Relaxed structures: In2Al2N3P

Films of In2Al2N3P with (010) faces were cut to different thicknesses. Each has the bulk's composition, and bare surfaces. Indices refer to the conventional cell of the ordered crystal (Cm). The in-plane lattice was held at the bulk's, and all atoms relaxed.

In2Al2N3P (Cm), relaxed in PBEsol:
{"group": "Cm", "cell": {"a": 12.695, "b": 3.501, "c": 6.019, "beta": 115.98}, "sites": [["Al", "2a", 0.0175, 0.5, 0.8537], ["Al", "2a", 0.2305, 0.5, 0.3627], ["In", "2a", 0.0004, 0, 0.3445], ["In", "2a", 0.2479, 0, 0.9364], ["N", "2a", 0.0573, 0, 0.7561], ["N", "2a", 0.0634, 0.5, 0.2051], ["N", "2a", 0.3082, 0.5, 0.1619], ["P", "2a", 0.3149, 0, 0.6197]]}

The (010) surface of In2Al2N3P (Cm), 3.5 Å film, relaxed in PBEsol:
16
Lattice="11.4214 -0.0007 0 -0.241 6.0142 0 0 0 14.7509" pbc="T T F"
P 1.509 4.836 5.812
N 4.988 1.067 6.376
In 2.963 0.762 6.584
N 7.808 5.158 6.822
In 5.784 5.376 6.781
N 10.482 0.853 7.226
Al 11.139 5.324 7.226
Al 2.898 3.684 7.296
Al 8.729 0.676 7.455
Al 5.549 2.317 7.525
N 4.651 3.861 7.525
N 2.218 2.152 7.929
In 0.194 2.37 7.97
In 8.553 3.769 8.167
N 10.578 4.074 8.374
P 7.34 1.828 8.939

The (010) surface of In2Al2N3P (Cm), 5.3 Å film, relaxed in PBEsol:
24
Lattice="11.4214 -0.0007 0 -0.241 6.0142 0 0 0 16.5019" pbc="T T F"
P 1.91 4.641 6.077
N 7.66 5.127 6.427
Al 8.834 0.645 6.636
N 10.626 0.768 6.615
In 2.87 0.918 6.621
N 4.907 1.214 6.666
In 5.625 5.377 6.72
Al -0.194 5.199 6.826
P 7.708 1.905 8.251
N 2.054 2.115 8.251
Al 5.312 2.134 8.251
In 11.289 2.054 8.251
Al 2.779 3.874 8.251
N 4.716 3.966 8.251
N 10.617 4.134 8.251
In 8.413 4.202 8.251
Al -0.194 5.199 9.676
N 4.907 1.214 9.836
In 5.625 5.377 9.781
Al 8.834 0.645 9.866
N 10.626 0.768 9.887
In 2.87 0.918 9.881
N 7.66 5.127 10.075
P 1.91 4.641 10.425

The (010) surface of In2Al2N3P (Cm), 7.0 Å film, relaxed in PBEsol:
32
Lattice="11.4214 -0.0007 0 -0.241 6.0142 0 0 0 18.2528" pbc="T T F"
P 1.831 4.64 5.94
N 7.71 5.157 6.427
Al 8.859 0.677 6.702
In 2.839 0.822 6.698
N 10.647 0.793 6.741
N 4.876 1.08 6.751
In 5.679 5.313 6.764
Al -0.143 5.238 6.979
Al 2.831 3.839 7.997
N 4.749 3.894 8.146
N 2.06 2.135 8.203
Al 5.374 2.083 8.204
In 8.442 4.217 8.199
P 7.743 1.901 8.312
In 11.281 2.117 8.272
N 10.607 4.201 8.355
N 5.017 1.195 9.897
P 1.912 4.909 9.94
In 5.45 5.125 9.981
N 7.65 5.142 10.05
Al 10.964 5.09 10.049
N 10.58 0.886 10.106
In 2.852 1.21 10.054
Al 8.662 0.831 10.256
Al 5.688 2.23 11.274
In 0.088 2.306 11.489
N 4.816 3.8 11.512
N 10.466 4.087 11.501
Al 3.027 3.685 11.551
In 8.429 3.829 11.555
N 2.119 2.15 11.826
P 7.662 1.633 12.313

The (010) surface of In2Al2N3P (Cm), 8.8 Å film, relaxed in PBEsol:
40
Lattice="11.4214 -0.0007 0 -0.241 6.0142 0 0 0 20.0037" pbc="T T F"
P 1.853 4.624 5.961
N 7.72 5.102 6.395
Al 8.888 0.621 6.601
N 10.673 0.739 6.701
In 2.837 0.818 6.703
In 5.715 5.347 6.808
N 4.86 1.079 6.863
Al -0.135 5.189 6.992
Al 2.841 3.86 8.029
P 7.738 1.892 8.13
N 2.053 2.157 8.187
N 4.76 3.92 8.219
In 8.426 4.198 8.218
Al 5.379 2.101 8.308
In 11.289 2.074 8.256
N 10.607 4.151 8.382
Al 8.697 0.84 10.002
N 10.613 0.855 10.002
In 2.829 1.264 10.002
N 5.004 1.3 10.002
P 1.979 4.892 10.002
In 5.379 5.14 10.002
Al 11.034 5.065 10.002
N 7.627 5.169 10.002
N 10.607 4.151 11.622
Al 5.379 2.101 11.696
In 11.289 2.074 11.748
N 2.053 2.157 11.816
N 4.76 3.92 11.784
In 8.426 4.198 11.786
P 7.738 1.892 11.874
Al 2.841 3.86 11.975
Al -0.135 5.189 13.011
N 4.86 1.079 13.14
In 5.715 5.347 13.195
N 10.673 0.739 13.303
In 2.837 0.818 13.3
Al 8.888 0.621 13.403
N 7.72 5.102 13.609
P 1.853 4.624 14.043
